Crystal record: Pd5GaSe (P4/mmm)

Pd5GaSe was built from Pd5InSe (P4/mmm) by replacing In by Ga.

Method
We optimised the atoms and lattice with plane-wave r2SCAN in our DFT code, keeping the symmetry. We then ran the hybrid HSE06 (our DFT code) on the result. For comparison we relaxed it with PBEsol (our DFT code) and the machine-learned potential PET-MAD-S 1.6.

Computing times, on virtual CPUs of a shared Intel Xeon server
Method | k-points | One run
r2SCAN (our DFT code) | 9×9×5 | 73 s on 1 CPU
PBEsol (our DFT code) | 9×9×5 | 42 s on 1 CPU
rSCAN (GPAW) | 9×9×5 | not given
HSE06 (our DFT code) | 7×7×4 | 94 s on 4 CPUs
PET-MAD-S 1.6 | n/a | under 1 s on 1 CPU
One run is the wall time to compute the 7-atom cell from scratch, at fixed geometry with those k-points, plus any analysis of its bands, orbitals and charges, which differs between methods.

HSE06 tends to make a metal's bands too wide and its moments too large, so a GGA is often nearer to measurement. The density of states is a broadened average over interpolated bands, and can be 20% or more from the value at the Fermi level itself.

Structure
The crystal is tetragonal (P4/mmm). Its primitive cell in POSCAR format:
Pd5GaSe
1.0
3.9854 0 0
0 3.9854 0
0 0 6.9752
Se Pd Ga
1 5 1
Direct
0 0 0.5
0 0 0
0 0.5 0.2668
0 0.5 0.7332
0.5 0 0.2668
0.5 0 0.7332
0.5 0.5 0

Stability
At 0 K, PBEsol finds an imaginary vibration in a supercell of 126 atoms, which may only come from too few k-points, though PBEsol in the program Quantum ESPRESSO finds no imaginary vibration at the zone centre.

Properties
Property | r2SCAN | HSE06 | PBEsol | PET-MAD-S 1.6
Formation energy (eV/atom) | −0.392 | n/a | −0.387 | −0.409
Volume per atom (Å³) | 15.83 | n/a | 15.42 | 15.86
Bulk modulus (GPa) | n/a | n/a | 163 | 129
Density of states at E_F (states/eV per atom) | 0.49 | 0.35 | 0.53 | n/a
Shear modulus (GPa) | n/a | n/a | 47 | 46
Debye temperature from elasticity (K) | n/a | n/a | 287 | 282
Highest phonon at Γ (cm⁻¹) | n/a | n/a | 225 | 221

It has no band gap in r2SCAN. It has none in HSE06 either.